Computed properties of W8NbMo (P-1)

W8NbMo was built from W4Mo (I4/m) by replacing 50% of the Mo by Nb in an ordered pattern.

The geometry is from r2SCAN (500 eV cutoff) under symmetry constraints. Values from the hybrid HSE06, PBEsol and the hybrid HSEsol+SOC follow a separate relaxation.

Computing times, on virtual CPUs of a shared AMD EPYC server
Method | k-points | One run
r2SCAN | 6×6×5 | 2.1 min on 1 CPU
PBEsol | 6×6×5 | 61 s on 1 CPU
r2SCAN+SOC | 6×6×5 | 98 s on 4 CPUs
HSE06 | 6×6×5 | 86 s on 6 CPUs
HSEsol+SOC | 6×6×5 | 4.8 min on 16 CPUs
One run is the wall time to compute the 10-atom cell from scratch, at fixed geometry with those k-points, plus any analysis of its bands, orbitals and charges, which differs between methods.

HSE06 tends to make a metal's bands too wide and its moments too large, so a GGA is often nearer to measurement. HSEsol+SOC tends to make a metal's bands too wide and its moments too large, so a GGA is often nearer to measurement. HSEsol is HSE06's screened hybrid on PBEsol in place of PBE. The density of states is a broadened average over interpolated bands, and can be 20% or more from the value at the Fermi level itself.

The crystal is triclinic (P-1). Its primitive cell in POSCAR format:
W8NbMo
1.0
-3.5551 3.5558 1.5877
3.5547 3.5551 1.5887
-0.0009 -0.0011 -6.3501
Nb Mo W
1 1 8
Direct
0 0 0
0 0 0.5
0.7992 0.5991 0.1006
0.7983 0.5991 0.5984
0.2008 0.4009 0.8994
0.2017 0.4009 0.4016
0.4014 0.7994 0.3014
0.4005 0.7979 0.7985
0.5986 0.2006 0.6986
0.5995 0.2021 0.2015

Property | r2SCAN | HSE06 | PBEsol | HSEsol+SOC
Formation energy (eV/atom) | −0.026 | −0.030 | −0.030 | n/a
Volume per atom (Å³) | 16.05 | 15.94 | 15.79 | 15.71
Bulk modulus (GPa) | n/a | n/a | 304 | n/a
Density of states within 0.4 eV of E_F (states/eV per atom) | 0.42 | 0.33 | 0.46 | 0.31
Shear modulus (GPa) | n/a | n/a | 146 | n/a
Debye temperature from elasticity (K) | n/a | n/a | 383 | n/a

It has no band gap in r2SCAN, and the states at the Fermi level are mainly W d. It has none in HSE06 or HSEsol+SOC either.

At 0 K, r2SCAN finds no imaginary vibration at the zone centre.